Relaxed structures from a DFT study of W on Hf's site in HfO2 (Pca21)

They can include metastable forms and reference structures, such as a clean host or a free molecule. Learned potentials proposed many of the starting structures, and made any amorphous part.

A periodic cell (Hf31O64W, charge -4), relaxed in r2SCAN:
96
Lattice="10.4923 0 0 5.2462 -10.0601 0 5.2462 0 -10.1175" pbc="T T T"
Hf 13.119 -6.479 -9.917
W 11.265 -8.66 -9.799
O 14.584 -9.938 -8.904
O 19.796 -9.885 -8.894
O 17.169 -5.241 -8.854
O 9.285 -4.844 -8.876
O 11.926 -0.194 -8.892
O 11.899 -5.195 -8.797
O 14.536 -4.86 -8.825
O 6.625 -0.356 -8.766
O 16.437 -7.912 -8.31
O 8.561 -7.174 -8.274
O 5.941 -2.914 -8.274
O 11.232 -2.865 -8.311
O 8.591 -2.204 -8.322
O 13.837 -2.195 -8.287
O 13.825 -7.133 -8.062
Hf 18.257 -8.923 -7.658
O 11.012 -8.115 -7.716
Hf 12.904 -8.885 -7.603
Hf 10.348 -6.239 -7.584
Hf 15.609 -6.197 -7.574
Hf 7.712 -3.859 -7.605
Hf 12.987 -3.895 -7.583
Hf 5.074 -1.168 -7.611
Hf 10.329 -1.204 -7.622
O 9.109 -9.895 -6.357
O 14.379 -9.923 -6.384
O 11.762 -0.244 -6.397
O 11.75 -5.267 -6.296
O 6.488 -5.246 -6.302
O 9.111 -4.86 -6.347
O 14.373 -4.832 -6.288
O 6.501 -0.263 -6.28
O 7.224 -7.933 -5.836
O 15.097 -7.201 -5.76
O 7.201 -2.899 -5.772
O 12.433 -2.897 -5.777
O 4.567 -2.205 -5.763
O 9.819 -2.214 -5.8
O 9.819 -7.155 -5.681
O 12.513 -7.951 -5.585
Hf 15.929 -8.935 -5.163
Hf 10.715 -8.871 -5.102
Hf 8.062 -6.232 -5.062
Hf 8.068 -1.194 -5.073
Hf 13.323 -1.209 -5.1
Hf 13.365 -6.22 -5
Hf 5.452 -3.888 -5.011
Hf 10.693 -3.893 -5.041
O 9.31 -9.91 -3.87
O 14.56 -9.898 -3.871
O 11.905 -0.247 -3.88
O 6.749 -5.214 -3.766
O 11.96 -5.222 -3.772
O 9.331 -4.889 -3.808
O 14.616 -4.905 -3.756
O 6.683 -0.212 -3.788
O 5.95 -7.917 -3.454
O 8.599 -7.246 -3.303
O 5.959 -2.85 -3.251
O 3.329 -2.198 -3.279
O 8.586 -2.232 -3.297
O 11.166 -7.914 -3.205
O 13.849 -7.217 -3.187
O 11.194 -2.877 -3.249
Hf 7.66 -8.929 -2.644
Hf 12.936 -8.902 -2.54
Hf 10.275 -6.225 -2.483
Hf 7.724 -3.877 -2.468
Hf 12.951 -3.855 -2.485
Hf 5.075 -1.171 -2.548
Hf 10.307 -1.16 -2.508
Hf 5.174 -6.357 -2.404
O 9.066 -9.82 -1.352
O 8.909 -0.004 -1.434
O 11.703 -5.255 -1.255
O 3.811 -4.852 -1.255
O 9.113 -4.823 -1.285
O 1.197 -0.165 -1.346
O 6.377 -0.179 -1.275
O 7.012 -7.639 -1.218
O 6.394 -5.113 -1.239
O 4.507 -2.157 -0.761
O 12.396 -7.911 -0.713
O 4.535 -7.228 -0.695
O 9.719 -7.228 -0.661
O 1.892 -2.842 -0.731
O 7.156 -2.813 -0.72
O 9.8 -2.206 -0.707
Hf 10.646 -8.899 -0.022
Hf 13.344 -6.247 -0.007
Hf 10.65 -3.903 0.001
Hf 5.388 -3.815 -0.001
Hf 8.079 -1.15 -0.007
Hf 2.726 -1.021 -0.032

A periodic cell (Hf63O128W, charge +2), relaxed in r2SCAN:
192
Lattice="0 10.0601 10.1175 0 10.0601 -10.1175 -10.4923 10.0601 0" pbc="T T T"
O -1.068 10.291 -8.921
O -3.833 14.904 -8.839
O -6.453 15.274 -8.84
O -1.927 12.925 -8.287
O -7.155 17.944 -8.296
Hf -0.148 8.865 -7.565
Hf -5.431 13.916 -7.561
Hf -8.038 16.247 -7.575
Hf -2.819 11.273 -7.535
O -1.418 10.237 -6.36
O -4.04 14.904 -6.312
O -6.664 15.274 -6.311
O -9.273 19.935 -6.341
O -0.7 7.888 -5.785
O -3.347 12.238 -5.762
O -5.962 12.912 -5.762
O -0.718 12.894 -5.798
O -8.577 17.267 -5.78
O -3.326 17.263 -5.767
O -5.945 17.943 -5.767
O -8.601 22.314 -5.84
Hf -2.455 8.888 -5.052
Hf -10.315 16.273 -5.058
Hf -10.316 21.288 -5.053
Hf -5.087 11.227 -5.035
Hf -7.697 13.911 -5.05
Hf -2.449 13.918 -5.042
Hf -5.073 16.261 -5.037
Hf -7.686 18.938 -5.043
O -1.197 5.226 -3.793
O -3.835 9.865 -3.785
O -1.207 10.239 -3.806
O -6.463 10.252 -3.774
O -9.087 14.894 -3.787
O -3.832 14.894 -3.783
O -6.457 15.265 -3.783
O -1.208 15.271 -3.791
O -9.073 19.929 -3.8
O -3.827 19.933 -3.786
O -6.446 20.297 -3.787
O -9.073 24.957 -3.793
O -1.914 7.873 -3.255
O -9.775 22.292 -3.265
O -7.154 22.959 -3.254
O -4.547 12.227 -3.234
O -7.177 12.913 -3.227
O -1.913 12.906 -3.249
O -9.777 17.253 -3.24
O -4.534 17.257 -3.236
O -7.154 17.936 -3.241
O -1.92 17.95 -3.227
Hf -0.142 3.888 -2.583
Hf -2.787 6.196 -2.504
Hf -5.417 8.874 -2.519
Hf -0.174 8.877 -2.524
Hf -8.023 11.234 -2.528
Hf -2.798 11.229 -2.515
Hf -5.417 13.912 -2.512
Hf -0.169 13.903 -2.518
Hf -8.031 16.265 -2.514
Hf -2.797 16.25 -2.516
Hf -5.409 18.943 -2.515
Hf -8.037 21.283 -2.516
O -1.405 5.09 -1.254
O -4.052 9.867 -1.253
O -6.708 10.21 -1.253
O -1.417 10.227 -1.263
O -4.042 14.899 -1.253
O -6.659 15.269 -1.253
O -1.415 15.271 -1.258
O -9.283 19.916 -1.257
O -4.007 19.93 -1.257
O -6.649 20.301 -1.255
O -9.285 24.968 -1.261
O -9.283 14.839 -1.245
O -3.313 7.18 -0.701
O -0.714 7.842 -0.734
O -5.939 7.874 -0.706
O -3.337 12.234 -0.712
O -5.997 12.881 -0.724
O -0.706 12.905 -0.715
O -8.567 17.235 -0.704
O -3.324 17.263 -0.709
O -5.946 17.941 -0.714
O -0.713 17.949 -0.726
O -8.574 22.289 -0.72
O -3.297 22.303 -0.715
O -5.942 22.967 -0.709
O -8.593 27.362 -0.748
O -0.626 2.668 -0.623
O -8.619 12.149 -0.611
Hf -5.075 6.195 0.014
Hf -7.655 8.842 0.042
Hf -2.444 8.876 0.016
W -10.301 11.213 -0.002
Hf -5.065 11.229 0.02
Hf -7.681 13.926 0.03
Hf -2.446 13.911 0.017
Hf -10.31 16.251 0.018
Hf -5.071 16.262 0.016
Hf -7.687 18.936 0.016
Hf -2.45 18.928 0.005
Hf -10.313 21.287 0.015
Hf -5.061 21.288 0.017
Hf -7.696 23.963 0.014
Hf -10.321 26.315 0
Hf -2.51 3.869 0.056
O -9.063 9.91 1.224
O -1.205 5.204 1.269
O -3.815 9.87 1.276
O -6.431 10.235 1.282
O -1.194 10.236 1.272
O -9.081 14.879 1.283
O -3.825 14.908 1.277
O -6.456 15.257 1.265
O -1.202 15.289 1.273
O -9.06 19.928 1.282
O -3.767 19.965 1.278
O -6.425 20.294 1.274
O -9.077 24.966 1.264
O -9.838 12.184 1.679
O -4.535 7.199 1.82
O -1.908 7.883 1.823
O -4.537 12.234 1.815
O -7.176 12.908 1.82
O -1.911 12.917 1.821
O -9.785 17.254 1.811
O -4.526 17.274 1.808
O -7.154 17.935 1.82
O -1.905 17.987 1.812
O -9.783 22.29 1.821
O -4.542 22.31 1.814
O -7.166 22.973 1.824
O -9.766 27.335 1.797
Hf -0.182 3.862 2.545
Hf -8.004 11.217 2.538
Hf -2.785 11.233 2.542
Hf -0.17 13.912 2.541
Hf -8.042 16.262 2.548
Hf -2.79 16.273 2.539
Hf -2.795 6.217 2.555
Hf -5.393 8.88 2.554
Hf -0.163 8.882 2.55
Hf -5.409 13.913 2.551
Hf -5.412 18.939 2.554
Hf -8.04 21.29 2.552
O -1.407 5.203 3.79
O -4.032 9.876 3.806
O -6.658 10.245 3.801
O -1.41 10.249 3.808
O -9.292 14.9 3.799
O -4.033 14.908 3.803
O -6.662 15.27 3.8
O -1.415 15.277 3.8
O -9.287 19.929 3.827
O -4.049 19.942 3.808
O -6.667 20.298 3.809
O -9.281 24.964 3.798
O -5.954 12.906 4.343
O -8.577 17.26 4.342
O -3.329 17.27 4.338
O -0.71 7.882 4.354
O -3.324 12.237 4.35
O -0.698 12.919 4.363
O -5.952 17.943 4.354
O -8.578 22.286 4.362
Hf -2.451 8.89 5.069
Hf -5.067 11.233 5.077
Hf -7.696 13.909 5.064
Hf -2.449 13.917 5.07
Hf -10.319 16.257 5.066
Hf -5.068 16.262 5.079
Hf -7.698 18.935 5.077
Hf -10.32 21.295 5.085
O -1.209 10.24 6.348
O -3.817 14.899 6.339
O -6.449 15.267 6.329
O -9.069 19.914 6.382
O -4.52 12.235 6.88
O -1.883 12.916 6.9
O -9.784 17.256 6.865
O -4.527 17.252 6.889
O -7.151 17.931 6.871
O -9.771 22.293 6.898
Hf -0.193 8.848 7.583
Hf -2.796 11.244 7.593
Hf -5.421 13.911 7.602
Hf -8.037 16.251 7.589
O -1.362 10.307 8.906
O -4.048 14.896 8.872
O -6.668 15.272 8.862
O -9.398 20.021 8.916

A periodic cell (Hf63O128W, atomic moments summing to 1.9 μB), relaxed in r2SCAN:
192
Lattice="0 10.0601 10.1175 0 10.0601 -10.1175 -10.4923 10.0601 0" pbc="T T T"
O -1.212 10.275 -8.855
O -9.103 19.924 -8.854
O -3.829 14.904 -8.85
O -6.453 15.278 -8.85
O -1.924 12.931 -8.278
O -7.17 17.953 -8.299
Hf -0.178 8.889 -7.584
Hf -2.797 11.237 -7.579
Hf -5.419 13.917 -7.579
Hf -8.045 16.264 -7.577
O -1.419 10.243 -6.322
O -4.04 14.904 -6.319
O -6.664 15.277 -6.32
O -9.286 19.936 -6.328
O -0.706 7.886 -5.773
O -3.33 12.235 -5.768
O -5.952 12.916 -5.773
O -0.702 12.913 -5.781
O -8.575 17.264 -5.771
O -3.327 17.265 -5.772
O -5.95 17.947 -5.773
O -8.586 22.302 -5.803
Hf -2.448 13.916 -5.051
Hf -7.695 18.944 -5.051
Hf -10.321 21.292 -5.053
Hf -2.45 8.884 -5.049
Hf -5.074 11.235 -5.048
Hf -7.697 13.916 -5.049
Hf -10.321 16.263 -5.044
Hf -5.072 16.264 -5.049
O -1.199 5.208 -3.782
O -3.829 9.873 -3.79
O -6.452 10.247 -3.792
O -1.205 10.245 -3.792
O -9.07 14.906 -3.788
O -3.826 14.904 -3.79
O -6.448 15.277 -3.79
O -1.204 15.277 -3.79
O -9.074 19.936 -3.795
O -3.825 19.938 -3.79
O -6.449 20.306 -3.793
O -9.074 24.964 -3.792
O -9.783 22.295 -3.251
O -7.163 22.973 -3.251
O -1.916 7.882 -3.243
O -4.54 12.234 -3.241
O -7.16 12.916 -3.245
O -1.915 12.914 -3.247
O -9.784 17.266 -3.242
O -4.537 17.266 -3.244
O -7.161 17.948 -3.245
O -1.914 17.951 -3.238
Hf -0.164 3.834 -2.501
Hf -2.79 6.197 -2.516
Hf -5.418 8.886 -2.522
Hf -0.173 8.885 -2.521
Hf -8.053 11.243 -2.517
Hf -2.796 11.234 -2.522
Hf -5.419 13.917 -2.52
Hf -0.171 13.916 -2.522
Hf -8.04 16.265 -2.52
Hf -2.794 16.267 -2.517
Hf -5.414 18.947 -2.521
Hf -8.041 21.294 -2.522
O -1.413 5.198 -1.253
O -4.04 9.873 -1.261
O -6.664 10.244 -1.263
O -1.417 10.246 -1.262
O -9.285 14.91 -1.259
O -4.042 14.905 -1.26
O -6.664 15.275 -1.261
O -1.416 15.275 -1.261
O -9.286 19.934 -1.264
O -4.026 19.93 -1.263
O -6.658 20.307 -1.264
O -9.287 24.964 -1.262
O -0.706 2.825 -0.694
O -3.326 7.2 -0.713
O -5.951 7.884 -0.713
O -0.708 7.884 -0.716
O -8.598 12.242 -0.734
O -3.334 12.235 -0.716
O -5.964 12.911 -0.717
O -0.708 12.915 -0.716
O -8.574 17.267 -0.713
O -3.327 17.268 -0.711
O -5.95 17.948 -0.715
O -0.706 17.945 -0.716
O -8.576 22.294 -0.717
O -3.333 22.29 -0.713
O -5.954 22.974 -0.716
O -8.575 27.326 -0.717
Hf -2.439 3.836 0.017
Hf -5.07 6.199 0.008
Hf -7.689 8.881 0.007
Hf -2.452 8.885 0.009
W -10.283 11.207 0.035
Hf -5.076 11.235 0.007
Hf -7.705 13.915 0.009
Hf -2.451 13.916 0.009
Hf -10.319 16.265 0.01
Hf -5.073 16.266 0.01
Hf -7.694 18.947 0.009
Hf -2.439 18.957 0.008
Hf -10.32 21.294 0.008
Hf -5.071 21.292 0.008
Hf -7.696 23.976 0.009
Hf -10.319 26.325 0.009
O -1.2 5.219 1.275
O -3.834 9.873 1.267
O -6.462 10.249 1.267
O -1.207 10.246 1.267
O -9.075 14.906 1.269
O -3.829 14.904 1.269
O -6.453 15.275 1.268
O -1.208 15.279 1.268
O -9.077 19.934 1.267
O -3.83 19.931 1.268
O -6.452 20.307 1.268
O -9.076 24.964 1.268
O -9.783 12.235 1.741
O -4.542 7.204 1.816
O -1.918 7.886 1.815
O -4.544 12.234 1.814
O -7.169 12.913 1.814
O -1.919 12.916 1.813
O -9.786 17.266 1.816
O -4.541 17.262 1.818
O -7.163 17.946 1.815
O -1.919 17.956 1.814
O -9.787 22.294 1.814
O -4.541 22.295 1.814
O -7.163 22.977 1.813
O -9.79 27.323 1.817
Hf -0.173 3.858 2.532
Hf -2.796 6.203 2.538
Hf -5.418 8.885 2.54
Hf -0.173 8.886 2.539
Hf -8.038 11.228 2.532
Hf -2.798 11.235 2.538
Hf -5.419 13.917 2.538
Hf -0.173 13.916 2.537
Hf -8.042 16.266 2.54
Hf -2.796 16.266 2.539
Hf -5.418 18.947 2.539
Hf -8.041 21.294 2.536
O -1.413 5.216 3.795
O -4.042 9.875 3.798
O -6.666 10.248 3.793
O -1.419 10.246 3.796
O -9.289 14.905 3.796
O -4.041 14.905 3.797
O -6.663 15.276 3.797
O -1.417 15.278 3.8
O -9.285 19.932 3.8
O -4.041 19.934 3.798
O -6.663 20.306 3.797
O -9.289 24.964 3.799
O -0.706 7.887 4.346
O -3.329 12.236 4.343
O -5.954 12.915 4.343
O -0.708 12.914 4.338
O -8.574 17.264 4.347
O -3.329 17.264 4.343
O -5.952 17.946 4.346
O -8.573 22.294 4.337
Hf -2.449 8.887 5.07
Hf -5.07 11.237 5.07
Hf -7.698 13.916 5.063
Hf -2.446 13.917 5.069
Hf -10.319 16.266 5.069
Hf -5.072 16.265 5.07
Hf -7.695 18.947 5.071
Hf -10.318 21.295 5.063
O -1.202 10.247 6.328
O -3.826 14.903 6.327
O -6.451 15.275 6.325
O -9.077 19.931 6.339
O -9.777 22.304 6.843
O -4.535 12.235 6.875
O -1.913 12.912 6.873
O -9.787 17.267 6.877
O -4.537 17.261 6.877
O -7.162 17.945 6.876
Hf -0.172 8.893 7.605
Hf -2.784 11.237 7.604
Hf -5.417 13.915 7.597
Hf -8.042 16.263 7.596
O -1.385 10.266 8.866
O -4.039 14.9 8.855
O -6.662 15.276 8.855
O -9.281 19.941 8.881

A periodic cell (Hf63O128W, charge -2, atomic moments summing to 1.9 μB), relaxed in r2SCAN:
192
Lattice="0 10.0601 10.1175 0 10.0601 -10.1175 -10.4923 10.0601 0" pbc="T T T"
O -1.168 10.274 -8.897
O -3.835 14.907 -8.863
O -6.449 15.279 -8.858
O -9.11 19.787 -8.792
O -7.156 17.939 -8.312
O -1.952 12.972 -8.25
Hf -0.186 8.903 -7.6
Hf -2.754 11.23 -7.617
Hf -5.407 13.92 -7.598
Hf -8.047 16.279 -7.577
O -1.406 10.255 -6.331
O -4.045 14.909 -6.325
O -6.663 15.277 -6.326
O -9.276 19.921 -6.301
O -0.707 7.882 -5.754
O -3.311 12.231 -5.771
O -5.937 12.916 -5.803
O -8.568 17.259 -5.766
O -3.337 17.271 -5.788
O -5.957 17.948 -5.782
O -0.71 12.977 -5.669
O -8.54 22.289 -5.677
Hf -2.435 8.891 -5.057
Hf -5.058 11.244 -5.072
Hf -7.692 13.916 -5.061
Hf -5.077 16.272 -5.054
Hf -7.706 18.969 -5.074
Hf -10.299 21.319 -5.075
Hf -2.464 13.92 -5.032
Hf -10.315 16.259 -5.028
O -1.171 5.185 -3.765
O -3.824 9.877 -3.802
O -6.44 10.233 -3.831
O -1.205 10.261 -3.805
O -9.036 14.909 -3.779
O -3.835 14.917 -3.784
O -6.439 15.281 -3.791
O -1.206 15.282 -3.78
O -9.083 19.938 -3.79
O -3.841 19.924 -3.806
O -6.464 20.323 -3.805
O -9.07 24.977 -3.774
O -7.122 12.896 -3.311
O -1.905 17.922 -3.298
O -7.175 17.956 -3.252
O -1.916 7.886 -3.246
O -4.538 12.238 -3.249
O -1.938 12.938 -3.207
O -9.786 17.273 -3.241
O -4.546 17.274 -3.25
O -9.805 22.292 -3.216
O -7.174 23 -3.217
Hf -8.056 11.222 -2.605
Hf -2.774 6.189 -2.515
Hf -5.416 8.888 -2.537
Hf -0.172 8.897 -2.538
Hf -2.796 11.237 -2.531
Hf -5.434 13.918 -2.517
Hf -0.176 13.925 -2.519
Hf -8.039 16.267 -2.507
Hf -2.795 16.283 -2.52
Hf -5.439 18.953 -2.534
Hf -8.053 21.305 -2.531
Hf -0.118 3.769 -2.439
O -1.579 20.141 -1.404
O -4.037 9.872 -1.274
O -6.654 10.284 -1.302
O -1.421 10.253 -1.274
O -4.05 14.903 -1.258
O -9.303 14.978 -1.253
O -6.679 15.254 -1.258
O -1.426 15.279 -1.258
O -9.301 19.943 -1.27
O -4.122 19.954 -1.265
O -6.696 20.309 -1.271
O -9.29 24.973 -1.253
O -1.423 5.206 -1.247
O -8.615 12.424 -1.046
O -3.328 7.209 -0.722
O -5.955 7.901 -0.734
O -0.711 7.892 -0.724
O -3.33 12.235 -0.716
O -5.96 12.915 -0.684
O -0.707 12.926 -0.708
O -8.583 17.287 -0.706
O -3.337 17.276 -0.729
O -5.967 17.937 -0.726
O -0.699 17.927 -0.714
O -8.575 22.301 -0.711
O -3.32 22.286 -0.716
O -5.948 22.988 -0.721
O -8.571 27.341 -0.708
O -0.634 2.871 -0.629
Hf -2.406 3.818 0.019
Hf -5.074 6.21 -0.003
Hf -7.7 8.943 -0.012
Hf -2.451 8.891 -0.005
Hf -5.073 11.23 -0.004
Hf -2.455 13.922 0.003
Hf -10.335 16.269 0.009
Hf -5.08 16.265 0.002
Hf -7.7 18.95 0.003
Hf -2.438 18.97 0
Hf -10.321 21.303 -0.003
Hf -5.081 21.307 0.003
Hf -7.695 23.988 0.001
Hf -10.314 26.336 0.021
Hf -7.72 13.856 0.056
W -9.876 11.378 0.26
O -6.44 10.234 1.237
O -1.205 10.251 1.246
O -9.077 19.94 1.248
O -1.225 5.253 1.281
O -3.825 9.882 1.255
O -9.106 14.875 1.293
O -3.829 14.91 1.267
O -6.456 15.304 1.273
O -1.211 15.276 1.27
O -3.822 19.939 1.257
O -6.445 20.304 1.255
O -9.067 24.952 1.274
O -4.537 7.212 1.8
O -1.92 7.894 1.801
O -4.552 12.238 1.819
O -1.922 12.919 1.803
O -9.778 17.264 1.814
O -4.536 17.267 1.809
O -1.913 17.947 1.822
O -7.165 17.954 1.823
O -9.789 22.295 1.808
O -4.532 22.292 1.81
O -7.151 22.973 1.792
O -9.807 27.285 1.845
O -7.165 12.985 1.896
O -9.936 12.168 2.203
Hf -2.807 6.205 2.522
Hf -5.43 8.893 2.53
Hf -0.175 8.885 2.514
Hf -2.802 11.242 2.529
Hf -8.088 11.265 2.492
Hf -5.413 13.935 2.548
Hf -0.171 13.922 2.534
Hf -8.042 16.259 2.537
Hf -2.789 16.268 2.542
Hf -5.406 18.952 2.527
Hf -8.033 21.298 2.515
Hf -0.211 3.904 2.598
O -1.433 5.239 3.816
O -4.035 9.879 3.782
O -6.645 10.249 3.77
O -1.416 10.239 3.759
O -9.285 14.923 3.825
O -4.03 14.913 3.804
O -6.654 15.298 3.803
O -1.415 15.276 3.808
O -9.272 19.924 3.76
O -4.024 19.938 3.781
O -6.651 20.312 3.773
O -9.293 24.956 3.808
O -0.698 7.89 4.318
O -3.32 12.234 4.346
O -0.717 12.903 4.308
O -8.568 17.267 4.347
O -3.326 17.274 4.339
O -5.937 17.953 4.337
O -8.559 22.294 4.299
O -5.93 12.944 4.369
Hf -5.082 11.236 5.047
Hf -7.685 18.946 5.042
Hf -10.322 21.281 5.012
Hf -2.445 8.887 5.053
Hf -7.688 13.926 5.082
Hf -2.424 13.909 5.091
Hf -10.321 16.29 5.098
Hf -5.063 16.27 5.07
O -1.203 10.254 6.271
O -3.811 14.91 6.324
O -6.438 15.288 6.332
O -9.087 19.913 6.285
O -9.784 22.298 6.739
O -4.559 12.241 6.858
O -1.906 12.908 6.901
O -9.791 17.278 6.889
O -4.532 17.267 6.872
O -7.161 17.952 6.859
Hf -0.188 8.937 7.628
Hf -2.809 11.218 7.587
Hf -5.412 13.922 7.593
Hf -8.05 16.287 7.609
O -4.044 14.912 8.845
O -9.267 19.985 8.842
O -6.664 15.289 8.855

A periodic cell (Hf63O128W, charge -4), relaxed in r2SCAN:
192
Lattice="0 10.0601 10.1175 0 10.0601 -10.1175 -10.4923 10.0601 0" pbc="T T T"
O -3.834 14.871 -8.911
O -6.472 15.292 -8.859
O -9.166 19.951 -8.862
O -1.308 10.362 -8.845
O -7.187 17.971 -8.286
O -2.079 13.043 -7.885
Hf -0.189 8.982 -7.637
Hf -5.393 13.933 -7.63
Hf -8.052 16.287 -7.582
O -10.002 22.006 -7.62
Hf -2.822 11.197 -7.534
O -1.407 10.239 -6.296
O -4.029 14.889 -6.341
O -6.655 15.269 -6.338
O -9.229 19.838 -6.301
O -0.703 7.893 -5.766
O -5.932 12.92 -5.801
O -3.332 17.248 -5.789
O -5.95 17.933 -5.777
O -8.547 17.23 -5.748
O -3.318 12.177 -5.637
O -8.478 22.216 -5.581
O -0.657 13.001 -5.541
Hf -7.688 13.898 -5.071
Hf -2.444 13.914 -5.056
Hf -5.067 16.247 -5.058
Hf -10.313 16.287 -5.055
Hf -7.69 18.942 -5.055
Hf -10.287 21.3 -5.089
Hf -2.439 8.872 -5.024
Hf -5.088 11.251 -5.023
O -1.194 5.219 -3.797
O -3.833 9.871 -3.783
O -6.457 10.204 -3.813
O -1.202 10.253 -3.794
O -9.046 14.908 -3.798
O -3.841 14.904 -3.797
O -6.452 15.261 -3.799
O -1.222 15.28 -3.782
O -9.084 19.919 -3.791
O -3.817 19.941 -3.784
O -6.453 20.303 -3.791
O -9.083 24.956 -3.774
O -7.143 12.875 -3.313
O -4.557 17.27 -3.258
O -1.925 17.906 -3.296
O -1.93 7.871 -3.23
O -4.588 12.209 -3.172
O -1.975 12.948 -3.17
O -9.794 17.264 -3.25
O -7.177 17.94 -3.227
O -9.829 22.259 -3.182
O -7.194 22.997 -3.193
Hf -0.121 3.824 -2.587
Hf -8.107 11.193 -2.58
Hf -2.794 6.141 -2.467
Hf -5.426 8.871 -2.517
Hf -0.182 8.877 -2.537
Hf -2.815 11.238 -2.524
Hf -5.503 13.906 -2.465
Hf -0.199 13.909 -2.532
Hf -8.037 16.238 -2.485
Hf -2.811 16.266 -2.527
Hf -5.43 18.946 -2.511
Hf -8.066 21.297 -2.54
O -1.583 20.108 -1.394
O -4.042 9.859 -1.259
O -1.431 10.245 -1.267
O -6.647 10.284 -1.284
O -9.346 14.937 -1.262
O -4.062 14.882 -1.258
O -6.665 15.291 -1.262
O -1.446 15.276 -1.26
O -9.31 19.931 -1.273
O -4.122 19.97 -1.251
O -6.707 20.308 -1.271
O -9.331 24.956 -1.253
O -6.734 25.319 -1.259
O -1.435 5.108 -1.224
O -0.664 2.63 -1.022
O -8.696 12.322 -1.032
O -3.333 7.214 -0.71
O -5.981 7.888 -0.731
O -0.722 7.871 -0.726
O -3.355 12.225 -0.692
O -0.722 12.921 -0.701
O -8.595 17.284 -0.719
O -3.361 17.274 -0.732
O -5.969 17.947 -0.708
O -0.716 17.923 -0.694
O -8.581 22.287 -0.71
O -5.945 22.993 -0.702
O -8.57 27.295 -0.672
O -6.045 12.899 -0.634
O -3.281 22.279 -0.638
Hf -5.084 6.19 -0.005
Hf -2.462 8.882 0.002
Hf -7.758 8.954 -0.03
Hf -5.105 11.226 -0.01
Hf -2.469 13.919 -0.005
Hf -5.125 16.228 0
Hf -10.326 16.253 0.02
Hf -7.714 18.95 -0.006
Hf -2.474 18.971 0.003
Hf -10.334 21.293 -0.012
Hf -5.081 21.317 0.017
Hf -7.721 23.98 0.002
Hf -10.325 26.34 0.02
Hf -2.046 3.568 0.185
Hf -7.91 13.685 0.224
W -10.088 11.778 0.44
O -6.479 10.248 1.248
O -9.092 19.947 1.233
O -1.2 5.228 1.3
O -3.849 9.869 1.266
O -1.223 10.25 1.251
O -3.828 14.912 1.261
O -9.062 15.018 1.321
O -6.447 15.283 1.308
O -1.219 15.281 1.263
O -3.884 19.904 1.275
O -6.474 20.318 1.251
O -9.082 24.967 1.274
O -4.543 7.193 1.815
O -1.931 7.871 1.8
O -4.582 12.231 1.827
O -1.94 12.92 1.804
O -9.774 17.303 1.817
O -4.547 17.263 1.816
O -7.167 17.968 1.812
O -1.907 17.974 1.816
O -9.797 22.301 1.786
O -7.157 22.983 1.791
O -9.804 27.339 1.839
O -4.565 22.255 1.851
O -7.207 13.004 2.08
Hf -2.8 6.141 2.487
Hf -5.434 8.881 2.528
Hf -0.194 8.876 2.518
Hf -2.821 11.237 2.528
Hf -0.177 13.923 2.524
Hf -2.795 16.291 2.522
Hf -5.421 18.956 2.521
Hf -8.039 21.296 2.499
Hf -0.154 3.808 2.585
Hf -8.069 11.227 2.558
Hf -5.408 13.944 2.563
Hf -8.011 16.278 2.557
O -9.28 19.925 3.735
O -1.389 5.25 3.809
O -4.036 9.865 3.796
O -6.617 10.242 3.796
O -1.436 10.238 3.765
O -9.237 14.882 3.826
O -4.018 14.925 3.786
O -6.628 15.308 3.829
O -1.413 15.293 3.782
O -4.049 19.933 3.81
O -6.667 20.311 3.778
O -9.296 24.961 3.792
O -0.693 7.896 4.335
O -3.332 12.238 4.324
O -0.719 12.91 4.28
O -3.327 17.277 4.326
O -5.951 17.946 4.33
O -8.566 22.299 4.261
O -5.892 12.962 4.434
O -8.583 17.26 4.363
Hf -2.441 13.923 5.044
Hf -7.695 18.943 5.047
Hf -10.331 21.274 4.995
Hf -2.45 8.865 5.065
Hf -5.065 11.231 5.077
Hf -7.679 13.917 5.084
Hf -10.329 16.255 5.076
Hf -5.061 16.273 5.075
O -9.107 19.92 6.238
O -1.195 10.253 6.284
O -3.814 14.903 6.294
O -6.453 15.29 6.339
O -9.761 22.32 6.667
O -1.918 12.91 6.791
O -4.528 17.279 6.85
O -4.548 12.229 6.905
O -9.812 17.254 6.897
O -7.175 17.935 6.86
Hf -0.189 8.917 7.635
Hf -2.766 11.253 7.611
Hf -5.429 13.925 7.593
Hf -8.072 16.277 7.612
O -4.18 15.035 8.744
O -9.171 19.81 8.745
